Computed properties of TaCo3Si5 (I-4m2)

TaCo3Si5 was modelled from MoCo3Si5 (I-4m2; itself made from CoSi2 by substitution) by replacing Mo by Ta.

How was it computed?
Structure relaxed by r2SCAN in our DFT code. Relaxed separately: the hybrid HSE06 (our DFT code) and PBEsol (our DFT code).

Computing times, on virtual CPUs of a shared AMD EPYC server
Method | k-points | One run
r2SCAN (our DFT code) | 8×8×8 | 77 s on 1 CPU
PBEsol (our DFT code) | 8×8×8 | 77 s on 1 CPU
SCAN+rVV10 (VASP) | 8×8×8 | not given
r2SCAN+rVV10 (our DFT code) | 8×8×8 | 53 s on 1 CPU
HSE06 (our DFT code) | 8×8×8 | 84 s on 8 CPUs
One run is the wall time to compute the 9-atom cell from scratch, at fixed geometry with those k-points, plus any analysis of its bands, orbitals and charges, which differs between methods.

The properties listed below are for a state with no moment on Co. HSE06 tends to make a metal's bands too wide and its moments too large, so a GGA is often nearer to measurement. The density of states is a broadened average over interpolated bands, and can be 20% or more from the value at the Fermi level itself.

Where are the atoms?
data_TaCo3Si5
_symmetry_space_group_name_H-M 'I-4m2'
_symmetry_Int_Tables_number 119
_cell_length_a 3.836
_cell_length_b 3.836
_cell_length_c 16.364
_cell_angle_alpha 90
_cell_angle_beta 90
_cell_angle_gamma 90
loop_
_atom_site_label
_atom_site_fract_x
_atom_site_fract_y
_atom_site_fract_z
Si1 0 0.5 0.0801
Si2 0 0.5 0.25
Si3 0.5 0 0.0801
Co1 0 0 0.1618
Co2 0 0 0.5
Ta1 0.5 0 0.25

What does the calculation predict?
Formation energy (eV/atom): r2SCAN gives −0.404, HSE06 gives −0.312, PBEsol gives −0.548
Volume per atom (Å³): r2SCAN gives 13.38, HSE06 gives 13.24, PBEsol gives 13.31
Bulk modulus (GPa): r2SCAN gives 197, PBEsol gives 197
Density of states at E_F (states/eV per atom): r2SCAN gives 0.29, HSE06 gives 0.23, PBEsol gives 0.31
Shear modulus (GPa): r2SCAN gives 93, PBEsol gives 88
Debye temperature from elasticity (K): r2SCAN gives 515, PBEsol gives 501

It has no band gap in r2SCAN, and the states at the Fermi level are mainly Co d and Si p. It has none in HSE06 either. The machine-learned potential PET-OMat-S disagrees on the shear modulus, giving 58 GPa.

What is known of its stability?
At 0 K, PBEsol finds no imaginary vibration at the zone centre.